Hexagonal EuZnGe from first principles

The starting structure is Materials Project mp-1103084.

Method
VASP relaxed the atoms and the lattice in PBE+U, with PBE PAW potentials (Zn, Ge_d, Eu), a 520 eV cutoff, Gaussian smearing of 0.1 eV, U = 6 eV on Eu f and 7×7×2 k-points along the computed cell's own vectors. The spins are collinear and spin–orbit coupling is left out, so no moment has an orbital part. An atom's moment is the part within a sphere round it, so the atoms' moments needn't add up to the cell's. In a test, a search of spin orders like the one below ended with antiparallel spins for three in four known antiferromagnets, and with parallel ones for seven in eight ferromagnets.

Computing times, on virtual CPUs of a shared Intel Xeon server
Method | k-points | Work | Runs | Total CPU time
PBE+U (VASP) | 7×7×2 | 1 cell of 12 atoms, relaxed | 9 | 53 h
A total includes any relaxation, mostly from another method's geometry, and further runs for band edges, spin states, other properties or references, whose cells and meshes can differ.

The PBE+U formation energy is against the pure elements, each relaxed by the same method, and has no fitted corrections. In a test on known compounds, such values lay typically 0.05 eV per atom from measured enthalpies, and over 0.18 in one case of ten. It doesn't show whether the crystal is stable against other compounds.

Structure
The crystal is hexagonal, P63/mmc (No. 194), with a = 4.326 Å, c = 18.103 Å. These and the sites are of the conventional cell, and the computed one has 12 atoms.

Element | Site | Position | Spin moment in PBE+U (μB)
Zn | 4f | 1/3, 2/3, 0.1256 | 0.00
Ge | 4f | 2/3, 1/3, 0.1226 | −0.05
Eu | 2a | 0, 0, 0 | 6.73
Eu | 2b | 0, 0, 1/4 | 6.74

Results
Net spin moment of the 12-atom cell: PBE+U gives 28.39 μB
Formation energy: PBE+U gives −0.526 eV/atom
Volume: PBE+U gives 24.45 Å³ per atom

In PBE+U the state given has parallel spins, and no gap or one of under 0.1 eV. Its spins started with sizes of 7 μB on Eu. The crystal was first relaxed from a start with parallel spins, and two other patterns of signs were then tried at that geometry. The first state is the one given. The nearest other had antiparallel spins that cancel, and lay 3 meV per atom of Eu above it. So small a difference leaves the true order open. The relaxation kept the symmetry of the atoms and their starting spins. Any distortions of under 0.02 Å were then averaged out.